Cubic Sc3CdC from first principles

Sc3CdC was built from Sc3GaC (Pm-3m) by replacing Ga by Cd.

Structure relaxed by PBE in the program VASP. Relaxed separately: the machine-learned potential PET-MAD-S 1.6, SCAN (VASP) and PBEsol (GPAW).

Computing times, on virtual CPUs of a shared server
Method | k-points | One run
PBE (VASP) | 9×9×9 | not given
PBEsol (GPAW) | 9×9×9 | 6.1 min on 2 CPUs
SCAN (VASP) | 9×9×9 | not given
PET-MAD-S 1.6 | n/a | under 1 s on 1 CPU
One run is the wall time to compute the 5-atom cell from scratch, at fixed geometry with those k-points, plus any analysis of its bands, orbitals and charges, which differs between methods.

The density of states is a broadened average over interpolated bands, and can be 20% or more from the value at the Fermi level itself. The formation energy's elemental references include diamond-cubic C.

The crystal is cubic, Pm-3m (No. 221), with a = 4.569 Å. Its sites are C 1b (1/2, 1/2, 1/2); Sc 3c (0, 1/2, 1/2); Cd 1a (0, 0, 0).

Property | PBE | PET-MAD-S 1.6 | SCAN | PBEsol
Formation energy (eV/atom) | −0.489 | −0.632 | −0.628 | n/a
Volume per atom (Å³) | 19.08 | 18.56 | 18.69 | 18.33
Bulk modulus (GPa) | 92 | 92 | n/a | n/a
Density of states at E_F (states/eV per atom) | 1.30 | n/a | 1.11 | 1.29
Shear modulus (GPa) | 48 | 76 | n/a | n/a
Debye temperature from elasticity (K) | 404 | 502 | n/a | n/a
Highest phonon at Γ (cm⁻¹) | 373 | 461 | n/a | 412

It has no band gap in PBE, and the states at the Fermi level are mainly Sc d.

At 0 K, PBE finds no imaginary vibration at the zone centre.